Ga6Sn (P4/nbm)

The starting structure is a calculated one from the Alexandria database (agm003299374).

How was it computed?
The geometry is from r2SCAN (our DFT code, 500 eV cutoff) under symmetry constraints. Values from PBEsol (our DFT code) and the machine-learned potential MACE-MPA-0 follow a separate relaxation.

Computing times, on virtual CPUs of a shared AMD EPYC server
Method | k-points | One run
r2SCAN (our DFT code) | 5×5×4 | 49 s on 1 CPU
r2SCAN (VASP) | 5×5×4 | not given
PBEsol (our DFT code) | 5×5×4 | 28 s on 1 CPU
r2SCAN (our DFT code, second run) | 5×5×4 | 34 s on 1 CPU
SCAN+rVV10 (VASP) | 5×5×4 | not given
HSE06 (our DFT code) | 5×5×4 | 67 s on 6 CPUs
HSE03 (our DFT code) | 5×5×4 | 75 s on 6 CPUs
MACE-MPA-0 | n/a | under 1 s on 1 CPU
One run is the wall time to compute the 14-atom cell from scratch, at fixed geometry with those k-points, plus any analysis of its bands, orbitals and charges, which differs between methods.

The density of states is a broadened average over interpolated bands, and can be 20% or more from the value at the Fermi level itself.

Where are the atoms?
{"space_group": "P4/nbm (No. 125, origin choice 1)", "abc_angstrom": [5.832, 5.832, 8.063], "angles": [90, 90, 90], "sites": [["Ga", "4g", 0, 0, 0.1581], ["Ga", "8m", 0.173, 0.327, 0.3558], ["Sn", "2c", 0, 0.5, 0]]}

What does the calculation predict?
Property | Method and value
Formation energy (eV/atom) | r2SCAN gives 0.119, PBEsol gives 0.016, MACE-MPA-0 gives 0.009
Volume per atom (Å³) | r2SCAN gives 19.59, PBEsol gives 19.35, MACE-MPA-0 gives 20.48
Density of states within 0.4 eV of E_F (states/eV per atom) | r2SCAN gives 0.36, PBEsol gives 0.38
Highest phonon at Γ (cm⁻¹) | PBEsol gives 207, MACE-MPA-0 gives 196

It has no band gap in r2SCAN, and the states at the Fermi level are mainly Ga p and Ga s. It has none in HSE06 or HSE03 either. With 7×7×5 k-points in place of 5×5×4, r2SCAN gives a density of states within 0.4 eV of E_F of 0.41 states/eV per atom.

What is known of its stability?
At 0 K, PBEsol finds a vibration that is very soft or unstable. In r2SCAN it is unstable against its elements.